Relaxed structures: CdInGaSe2Te2

Hydrostatic pressure was applied to CdInGaSe2Te2. The atoms and the lattice relaxed at each pressure.

CdInGaSe2Te2 (C2), at 1 GPa, relaxed in r2SCAN+SOC:
{"group": "C2", "cell": {"a": 8.488, "b": 11.366, "c": 6.094, "beta": 133.34}, "sites": [["Cd", "2a", 0, 0.9987, 0], ["Ga", "2b", 0, 0.2629, 0.5], ["In", "2a", 0, 0.5013, 0], ["Se", "4c", 0.2375, 0.3625, 0.9845], ["Te", "4c", 0.2312, 0.6499, 0.4986]]}

CdInGaSe2Te2 (C2), at 2 GPa, relaxed in r2SCAN+SOC:
{"group": "C2", "cell": {"a": 8.417, "b": 11.274, "c": 6.039, "beta": 133.41}, "sites": [["Cd", "2a", 0, 0.9987, 0], ["Ga", "2b", 0, 0.2626, 0.5], ["In", "2a", 0, 0.5013, 0], ["Se", "4c", 0.2406, 0.3613, 0.9902], ["Te", "4c", 0.2286, 0.6513, 0.4991]]}

CdInGaSe2Te2 (C2), at 3 GPa, relaxed in r2SCAN:
{"group": "C2", "cell": {"a": 8.358, "b": 11.185, "c": 5.993, "beta": 133.48}, "sites": [["Cd", "2a", 0, 0.9987, 0], ["Ga", "2b", 0, 0.2622, 0.5], ["In", "2a", 0, 0.5012, 0], ["Se", "4c", 0.2431, 0.3602, 0.9949], ["Te", "4c", 0.2264, 0.6525, 0.4994]]}

CdInGaSe2Te2 (C2), at 3 GPa, relaxed in PBEsol:
{"group": "C2", "cell": {"a": 8.225, "b": 11.088, "c": 5.9, "beta": 133.52}, "sites": [["Cd", "2a", 0, 0.9991, 0], ["Ga", "2b", 0, 0.2616, 0.5], ["In", "2a", 0, 0.5015, 0], ["Se", "4c", 0.2491, 0.8575, 0.9919], ["Te", "4c", 0.22, 0.6552, 0.5015]]}

CdInGaSe2Te2 (C2), at 3 GPa, relaxed in r2SCAN+SOC:
{"group": "C2", "cell": {"a": 8.356, "b": 11.193, "c": 5.992, "beta": 133.49}, "sites": [["Cd", "2a", 0, 0.9986, 0], ["Ga", "2b", 0, 0.2623, 0.5], ["In", "2a", 0, 0.5012, 0], ["Se", "4c", 0.2433, 0.3603, 0.9952], ["Te", "4c", 0.2264, 0.6525, 0.4995]]}

CdInGaSe2Te2 (C2), at 4 GPa, relaxed in r2SCAN+SOC:
{"group": "C2", "cell": {"a": 8.303, "b": 11.122, "c": 5.949, "beta": 133.58}, "sites": [["Cd", "2a", 0, 0.9986, 0], ["Ga", "2b", 0, 0.262, 0.5], ["In", "2a", 0, 0.5012, 0], ["Se", "4c", 0.2457, 0.3595, 0.9996], ["Te", "4c", 0.2246, 0.6535, 0.4998]]}
